Crystal record: NdYCr6 (R3m)

The starting structure is that of GdYCo6 (R3m), with Gd replaced by Nd, and Co replaced by Cr.

Method
VASP relaxed the atoms and the lattice in PBE, with PBE PAW potentials (Cr_pv, Y_sv, Nd_3), a 520 eV cutoff, Gaussian smearing of 0.1 eV and 6×6×6 k-points along the computed cell's own vectors. The spins are collinear and spin–orbit coupling is left out, so no moment has an orbital part. An atom's moment is the part within a sphere round it, so the atoms' moments needn't add up to the cell's. In a test, such moments on V to Ni lay typically 0.2 to 0.4 μB from measured ordered moments.

Computing times, on virtual CPUs of a shared Intel Xeon server
Method | k-points | Work | Runs | Total CPU time
PBE (VASP) | 6×6×6 | 1 cell of 24 atoms, relaxed | 4 | 23 h
A total includes any relaxation, mostly from another method's geometry, and further runs for band edges, spin states, other properties or references, whose cells and meshes can differ.

The 4f electrons of Nd are frozen in the core, as in Nd³⁺, so no computed moment includes theirs. By Hund's rules the free ion has 3.27 μB, from spin and orbit together, and a crystal's field can lower that. The PBE formation energy is against the pure elements, each relaxed by the same method, and has no fitted corrections. In a test on known compounds, such values lay typically 0.05 eV per atom from measured enthalpies, and over 0.18 in one case of ten.

Results
Property | Method and value
Net spin moment of the 24-atom cell, without the 4f electrons of Nd | PBE gives 3.26 μB
Formation energy | PBE gives 0.387 eV/atom
Volume | PBE gives 16.18 Å³ per atom

In PBE the state given has antiparallel spins that don't cancel, and no gap or one of under 0.1 eV. Its spins started with sizes of 3 μB on Cr. The crystal was relaxed from a start with parallel spins. No other order was tried, so the true one is left open. The relaxation kept the symmetry of the atoms and their starting spins. Any distortions of under 0.02 Å were then averaged out.

As the formation energy is positive, the crystal is unstable against its elements in this method.

Structure
The crystal is trigonal (R3m). Its 24-atom cell in JSON:
{"lattice_angstrom": [[-5.2692, 0.0, 0.0], [2.6346, -4.5633, 0.0], [2.6346, 1.5211, 16.1456]], "species": ["Cr", "Cr", "Cr", "Cr", "Cr", "Cr", "Cr", "Cr", "Cr", "Cr", "Cr", "Cr", "Cr", "Cr", "Cr", "Cr", "Cr", "Cr", "Y", "Y", "Y", "Nd", "Nd", "Nd"], "fractional": [[0.6654, 0.3327, 0.9981], [0.6679, 0.8339, 0.5018], [0.3368, 0.1684, 0.5052], [0.3331, 0.6666, 0.9997], [0.4251, 0.4636, 0.3866], [0.4223, 0.9629, 0.8817], [0.4251, 0.9615, 0.3866], [0.4223, 0.4594, 0.8817], [0.9229, 0.9615, 0.3866], [0.9188, 0.4594, 0.8817], [0.5749, 0.0364, 0.1133], [0.5782, 0.5385, 0.6179], [0.5749, 0.5385, 0.1133], [0.5782, 0.0397, 0.6179], [0.0769, 0.5385, 0.1133], [0.0794, 0.0397, 0.6179], [0.4997, 0.7499, 0.2496], [0.4992, 0.2496, 0.7488], [0.1428, 0.5714, 0.7142], [0.9988, 0.9994, 0.9983], [0.001, 0.5005, 0.5014], [0.8572, 0.4286, 0.2857], [0.8563, 0.9281, 0.7844], [0.1429, 0.0715, 0.2144]]}

Spin moments in μB, without the 4f electrons of Nd, in the same order of atoms:
PBE: −0.35 −0.39 −0.33 −0.39 0.70 0.59 0.70 0.59 0.70 0.59 0.74 0.51 0.74 0.51 0.74 0.51 −1.95 −1.26 0.02 −0.03 −0.03 0.02 0.01 0.02